Relaxed structures: Ge2SiN4

Biaxial strain was applied to Ge2SiN4 in the (001) plane. Positive strain is tensile. Indices refer to the conventional cell of the ordered crystal (Cc). On the cubic axes of the simpler crystal in which Si and Ge aren't told apart, (001) is of the type {110}. The atoms and the rest of the lattice relaxed, so that the only stress is the imposed one.

Ge2SiN4 (Cc), -1.5% biaxial strain in the (001) plane, relaxed in PBEsol (VASP):
{"group": "Cc", "cell": {"a": 6.627, "b": 9.307, "c": 5.795, "beta": 124.8}, "sites": [["Ge", "4a", 0.0604, 0.3106, 0.6211], ["Ge", "4a", 0.2518, 0.3755, 0.255], ["N", "4a", 0.0399, 0.0249, 0.0126], ["N", "4a", 0.1956, 0.2407, 0.4423], ["N", "4a", 0.2728, 0.2791, 0.9965], ["N", "4a", 0.4909, 0.0018, 0.5472], ["Si", "4a", 0.1887, 0.0589, 0.3753]]}

Ge2SiN4 (Cc), -0.75% biaxial strain in the (001) plane, relaxed in PBEsol (VASP):
{"group": "Cc", "cell": {"a": 6.678, "b": 9.378, "c": 5.791, "beta": 125.12}, "sites": [["Ge", "4a", 0.059, 0.3112, 0.619], ["Ge", "4a", 0.2525, 0.3753, 0.255], ["N", "4a", 0.0408, 0.0252, 0.0124], ["N", "4a", 0.194, 0.2408, 0.4409], ["N", "4a", 0.2737, 0.2794, 0.9963], ["N", "4a", 0.4908, 0.0022, 0.5498], ["Si", "4a", 0.1891, 0.0594, 0.3765]]}

Ge2SiN4 (Cc), +0.75% biaxial strain in the (001) plane, relaxed in PBEsol (VASP):
{"group": "Cc", "cell": {"a": 6.779, "b": 9.519, "c": 5.783, "beta": 125.76}, "sites": [["Ge", "4a", 0.2465, 0.125, 0.2449], ["Ge", "4a", 0.4435, 0.1879, 0.8848], ["N", "4a", 0.0092, 0.4972, 0.9453], ["N", "4a", 0.2244, 0.2199, 0.5038], ["N", "4a", 0.3088, 0.2591, 0.0619], ["N", "4a", 0.4577, 0.4743, 0.4882], ["Si", "4a", 0.3099, 0.4398, 0.1211]]}

Ge2SiN4 (Cc), +1.5% biaxial strain in the (001) plane, relaxed in PBEsol (VASP):
{"group": "Cc", "cell": {"a": 6.829, "b": 9.59, "c": 5.78, "beta": 126.08}, "sites": [["Ge", "4a", 0.0554, 0.3124, 0.6135], ["Ge", "4a", 0.2538, 0.3749, 0.2551], ["N", "4a", 0.043, 0.026, 0.0115], ["N", "4a", 0.1898, 0.2409, 0.4367], ["N", "4a", 0.2766, 0.2804, 0.9962], ["N", "4a", 0.4908, 0.0031, 0.557], ["Si", "4a", 0.1905, 0.0605, 0.3799]]}

Ge2SiN4 (Cc), +1.5% biaxial strain in the (001) plane, other dimensions held, relaxed in PBEsol (VASP):
{"group": "Cc", "cell": {"a": 6.829, "b": 9.59, "c": 5.816, "beta": 125.84}, "sites": [["Ge", "4a", 0.0564, 0.3121, 0.6152], ["Ge", "4a", 0.2533, 0.3749, 0.2549], ["N", "4a", 0.0435, 0.0267, 0.0118], ["N", "4a", 0.1889, 0.2409, 0.4358], ["N", "4a", 0.2771, 0.2812, 0.9963], ["N", "4a", 0.4906, 0.0029, 0.557], ["Si", "4a", 0.1902, 0.0603, 0.379]]}
